Crystal record: Dy2Co7BC2 (P6/mmm)

The starting structure is that of Dy2Co7B3 (P6/mmm), with the B on one of its sites replaced by C.

Method
VASP relaxed the atoms and the lattice in PBE, with PBE PAW potentials (B, C, Co, Dy_3), a 520 eV cutoff, Gaussian smearing of 0.1 eV and 6×6×2 k-points along the computed cell's own vectors. The spins are collinear and spin–orbit coupling is left out, so no moment has an orbital part. An atom's moment is the part within a sphere round it, so the atoms' moments needn't add up to the cell's. In a test, such moments on V to Ni lay typically 0.2 to 0.4 μB from measured ordered moments. In a test, a search of spin orders like the one below ended with antiparallel spins for three in four known antiferromagnets, and with parallel ones for seven in eight ferromagnets.

Computing times, on virtual CPUs of a shared Intel Xeon server
Method | k-points | Work | Runs | Total CPU time
PBE (VASP) | 6×6×2 | 1 cell of 24 atoms, relaxed | 3 | 2.2 h
A total includes any relaxation, mostly from another method's geometry, and further runs for band edges, spin states, other properties or references, whose cells and meshes can differ.

The 4f electrons of Dy are frozen in the core, as in Dy³⁺, so no computed moment includes theirs. By Hund's rules the free ion has 10 μB, from spin and orbit together, and a crystal's field can lower that. The PBE formation energy is against the pure elements, each relaxed by the same method, and has no fitted corrections. In a test on known compounds, such values lay typically 0.05 eV per atom from measured enthalpies, and over 0.18 in one case of ten. It doesn't show whether the crystal is stable against other compounds.

Structure
The crystal is hexagonal, P6/mmm (No. 191), with a = 4.975 Å, c = 12.649 Å. These and the sites are of the conventional cell, and the computed one has 24 atoms.

Element | Site | Position | Spin moment in PBE, without the 4f electrons of Dy (μB)
B | 2d | 1/3, 2/3, 1/2 | 0.00
C | 4h | 1/3, 2/3, 0.2657 | −0.01
Co | 6i | 0, 1/2, 0.3750 | 0.03
Co | 6i | 0, 1/2, 0.1617 | 0.31
Co | 2c | 1/3, 2/3, 0 | 1.55
Dy | 2e | 0, 0, 0.2594 | −0.07
Dy | 1b | 0, 0, 1/2 | −0.02
Dy | 1a | 0, 0, 0 | −0.15

Results
Net spin moment of the 24-atom cell, without the 4f electrons of Dy: PBE gives 4.63 μB
Formation energy: PBE gives −0.249 eV/atom
Volume: PBE gives 11.30 Å³ per atom

In PBE the state given has parallel spins, and no gap or one of under 0.1 eV. Its spins started with sizes of 2.5 μB on Co. The crystal was first relaxed from a start with parallel spins, and one other pattern of signs was then tried at that geometry. The first state is the one given. The other had no atom with a moment of 0.1 μB or more, with a net moment of 0.00 μB for this cell, and lay 36 meV per atom of Co above it. An order that wasn't tried may lie lower. The relaxation kept the symmetry of the atoms and their starting spins. Any distortions of under 0.02 Å were then averaged out.